Relaxed structures: BaB6

One point defect at a time was put into strained BaB6: B vacancy; O interstitial; C interstitial. The perfect cell has 28 atoms. Its lattice was held, and the atoms relaxed.

BaB6 (R-3m), under +3% of biaxial strain in the (111) plane, relaxed in PBEsol (VASP):
{"group": "R-3m", "cell": {"a": 6.186, "c": 7.239}, "sites": [["B", "18h", 0.0972, 0.1944, 0.4002], ["Ba", "3a", 0, 0, 0]]}

A neutral B vacancy in BaB6 (R-3m), under +3% of biaxial strain in the (111) plane, 28-atom cell, spin-polarized, relaxed in PBEsol (VASP):
27
Lattice="0 0 7.2391 6.1859 -3.5714 -2.413 6.1859 3.5714 2.413" pbc="T T T"
B 3.996 -2.289 -0.472
B 8.376 -2.289 -0.472
B 3.079 -0.732 -0.491
B 9.293 -0.732 -0.491
Ba 6.186 -0.031 -0.008
B 5.258 -2.921 0.529
B 7.113 -2.921 0.529
B 6.186 -2.509 1.939
B 3.999 1.259 1.919
B 8.373 1.259 1.919
Ba 6.186 3.535 2.437
B 6.186 -1.01 2.918
B 5.256 0.518 2.871
B 7.116 0.518 2.871
B 6.186 0.822 4.275
B 5.235 -0.585 4.353
B 7.137 -0.585 4.353
B 0.921 -0.458 4.36
B 11.451 -0.458 4.36
Ba 3.097 1.771 4.819
Ba 9.275 1.771 4.819
B 3.975 -1.286 5.302
B 8.396 -1.286 5.302
B 3.1 0.739 7.722
B 9.272 0.739 7.722
B 4.017 2.317 7.706
B 8.354 2.317 7.706

A neutral O interstitial in BaB6 (R-3m), under +3% of biaxial strain in the (111) plane, 28-atom cell, relaxed in PBEsol (VASP):
29
Lattice="0 0 7.2391 6.1859 -3.5714 -2.413 6.1859 3.5714 2.413" pbc="T T T"
B 9.089 -1.076 -0.628
B 3.921 -2.202 -0.402
O 8.61 -0.197 0.292
B 9.087 1.009 0.715
B 2.097 1.025 1.766
B 6.134 -2.493 1.882
B 3.923 1.145 1.872
B 8.279 1.512 2.09
Ba 9.196 -1.767 2.36
B 6.138 -1.011 2.849
B 0.814 0.455 2.837
B 5.208 0.504 2.877
B 11.384 0.546 2.9
B 7.007 0.602 2.935
B 5.21 -0.528 4.314
B 7.006 -0.549 4.307
B 11.386 -0.492 4.341
B 6.078 1.028 4.365
Ba 9.188 1.766 4.864
B 8.27 -1.411 5.186
B 10.109 -1.272 5.274
B 3.926 -1.223 5.296
B 6.076 2.512 5.331
B 2.083 -1.094 5.395
B 3.112 -0.639 6.737
B 6.997 3.097 6.768
Ba 6.057 0.014 7.223
Ba 12.265 0.011 7.225
B 3.113 0.73 7.616

A neutral C interstitial in BaB6 (R-3m), under +3% of biaxial strain in the (111) plane, 28-atom cell, relaxed in PBEsol (VASP):
29
Lattice="0 0 7.2391 6.1859 -3.5714 -2.413 6.1859 3.5714 2.413" pbc="T T T"
C 6.186 -2.579 -0.004
B 6.186 -2.41 1.793
B 4.128 1.383 1.893
B 8.244 1.383 1.893
B 2.424 1.321 1.99
B 9.948 1.321 1.99
Ba 3.084 -1.705 2.434
Ba 9.288 -1.705 2.434
B 6.186 -0.924 2.852
B 5.299 0.614 2.892
B 7.073 0.614 2.892
B 1.304 0.544 3
B 11.068 0.544 3
B 0.893 -0.438 4.347
B 11.479 -0.438 4.347
B 6.186 1.169 4.302
B 5.278 -0.439 4.351
B 7.094 -0.439 4.351
Ba 6.186 -3.461 4.768
B 6.186 2.739 5.244
B 2.122 -1.183 5.32
B 3.963 -1.191 5.335
B 8.409 -1.191 5.335
B 10.25 -1.183 5.32
B 3.062 -0.646 6.754
B 9.31 -0.646 6.754
Ba 6.186 0.131 7.215
B 3.122 0.836 7.719
B 9.25 0.836 7.719
